Relaxed structures: Ni2Si

One point defect at a time was put into Ni2Si: Ni-on-Si antisite; Ni vacancy (site 1 of 2). The perfect cell has 24 atoms. Its lattice was held, and the atoms relaxed.

A neutral Ni vacancy (site 1 of 2) in Ni2Si (Pnma), 24-atom cell, relaxed in PBEsol (VASP):
23
Lattice="-4.9049 3.7077 0 4.9049 3.7077 0 0 -3.7077 -7.0054" pbc="T T T"
Ni -1.61 -0.939 -6.588
Ni 3.295 -0.915 -6.588
Si 1.027 -0.925 -6.198
Si 1.027 2.779 -6.198
Ni -0.173 -2.781 -5.55
Ni -0.267 0.927 -5.505
Ni 2.241 0.927 -4.962
Si -1.472 -0.881 -4.311
Si -1.472 2.735 -4.311
Ni 0.847 -0.931 -3.927
Ni 0.847 2.785 -3.927
Ni -0.856 0.927 -3.062
Ni -0.819 4.635 -3.104
Si 1.432 0.927 -2.707
Si 1.457 4.635 -2.735
Ni -2.242 2.782 -2.067
Ni 2.663 2.779 -2.067
Ni -4.687 2.804 -1.454
Ni 0.218 2.757 -1.454
Si -1.032 0.927 -0.788
Si -0.989 4.635 -0.79
Ni -3.252 4.635 -0.39
Ni 1.576 4.635 -0.421
